Ag2GaAl4 (R-3m)

The starting structure is a calculated one from the Alexandria database (agm005963273).

Method
We optimised the atoms and lattice with plane-wave r2SCAN in our DFT code, keeping the symmetry. For comparison we relaxed it with PBEsol (our DFT code) and the machine-learned potential SevenNet-0.

Computing times, on virtual CPUs of a shared AMD EPYC server
Method | k-points | One run
r2SCAN (our DFT code) | 14×14×14 | 2 min on 2 CPUs
r2SCAN (VASP) | 14×14×14 | not given
PBEsol (our DFT code) | 14×14×14 | 81 s on 1 CPU
MS-PBEl (VASP) | 14×14×14 | not given
r2SCAN+D3(BJ) (our DFT code) | 14×14×14 | 1.7 min on 6 CPUs
HSE06 (our DFT code) | 13×13×13 | 2.4 min on 16 CPUs
SevenNet-0 | n/a | under 1 s on 1 CPU
One run is the wall time to compute the 7-atom cell from scratch, at fixed geometry with those k-points, plus any analysis of its bands, orbitals and charges, which differs between methods.

The density of states is a broadened average over interpolated bands, and can be 20% or more from the value at the Fermi level itself.

Structure
The crystal is trigonal (R-3m). Its primitive cell in extended XYZ format, in Å:
7
Lattice="1.4855 2.573 0 -1.4855 2.573 0 0 -1.7153 15.0956" pbc="T T T"
Al 0 0 6.44
Al 0 3.431 8.656
Al 0 0 12.977
Al 0 3.431 2.118
Ga 0 0 0
Ag 0 1.715 4.273
Ag 0 1.715 10.823

Properties
Formation energy (eV/atom): r2SCAN gives 0.002, PBEsol gives −0.054, SevenNet-0 gives −0.030
Volume per atom (Å³): r2SCAN gives 16.49, PBEsol gives 16.40, SevenNet-0 gives 17.08
Bulk modulus (GPa): PBEsol gives 91, SevenNet-0 gives 77
Density of states at E_F (states/eV per atom): r2SCAN gives 0.30, PBEsol gives 0.31
Highest phonon at Γ (cm⁻¹): PBEsol gives 327, SevenNet-0 gives 332

It has no band gap in r2SCAN. It has none in HSE06 either. With 18×18×18 k-points in place of 14×14×14, r2SCAN gives a density of states at E_F of 0.33 states/eV per atom.

Stability
At 0 K, SevenNet-0 finds no imaginary vibration in a supercell of 28 atoms.